Relaxed structures: La2O3

In La2O3, every La atom was replaced by Sc or Gd. Each began in the structure of La2O3, and the atoms and the lattice relaxed within its symmetry.

Sc2O3 (P-3m1), relaxed in PBE:
{"group": "P-3m1", "cell": {"a": 3.381, "c": 5.664}, "sites": [["O", "1a", 0, 0, 0], ["O", "2d", "1/3", "2/3", 0.6481], ["Sc", "2d", "1/3", "2/3", 0.249]]}

Gd2O3 (P-3m1), held on the lattice of La2O3, spin-polarized, relaxed in PBE:
{"group": "P-3m1", "cell": {"a": 3.94, "c": 6.188}, "sites": [["Gd", "2d", "1/3", "2/3", 0.2583], ["O", "1a", 0, 0, 0], ["O", "2d", "1/3", "2/3", 0.6426]]}
